Relaxed structures: WSBr

The amount of Te in WSBr was varied, by putting it in place of one Br atom in cells of 24 and 12 atoms. In each cell the atoms and the lattice relaxed.

WSBr (F-43m), relaxed in revPBE (GPAW):
{"group": "F-43m", "cell": {"a": 10.162}, "sites": [["Br", "16e", 0.1302, 0.1302, 0.8698], ["S", "16e", 0.1315, 0.1315, 0.3685], ["W", "16e", 0.097, 0.097, 0.597]]}

Te substituting for Br in WSBr (F-43m), 12.5% Te, relaxed in PBE (VASP):
24
Lattice="5.0842 -5.0842 0 5.0284 5.0284 -0.034 -0.034 -0.034 10.1041" pbc="T T T"
W 6.038 -1.041 0.949
W 4.043 0.953 0.949
S 3.726 -1.358 1.327
Te 1.26 1.26 1.262
S 6.383 1.299 1.297
Br 3.731 3.731 1.306
Br 6.369 -1.352 3.739
Br 3.733 1.284 3.739
S 8.741 1.266 3.706
S 6.35 3.657 3.706
W 0.946 0.946 4.043
W 4.029 4.029 4.045
W 9.097 0.916 6.019
W 6 4.013 6.019
Br 6.342 1.258 6.334
Br 3.733 -1.351 6.357
S 1.3 1.3 6.384
S 3.684 3.684 6.37
S 6.376 -1.372 8.738
S 3.712 1.292 8.738
Br 3.737 -3.777 8.792
Br 1.307 -1.347 8.792
W 4.055 -1.029 9.11
W 6.027 0.943 9.087

Te substituting for Br in WSBr (F-43m), 25% Te, relaxed in PBE (VASP):
{"group": "R3m", "cell": {"a": 7.236, "c": 17.298}, "sites": [["Br", "9b", 0.015, 0.5075, 0.375], ["S", "3a", 0, 0, 0.3692], ["S", "9b", 0.0175, 0.5088, 0.8764], ["Te", "3a", 0, 0, 0.8742], ["W", "3a", 0, 0, 0.5965], ["W", "9b", 0.0704, 0.5352, 0.1354]]}

Te substituting for Br in WSBr (F-43m), 25% Te, relaxed in revPBE (GPAW):
{"group": "R3m", "cell": {"a": 7.293, "c": 17.476}, "sites": [["Br", "9b", 0.0163, 0.5082, 0.3749], ["S", "3a", 0, 0, 0.3707], ["S", "9b", 0.0153, 0.5076, 0.8762], ["Te", "3a", 0, 0, 0.8727], ["W", "3a", 0, 0, 0.5959], ["W", "9b", 0.0711, 0.5356, 0.1358]]}
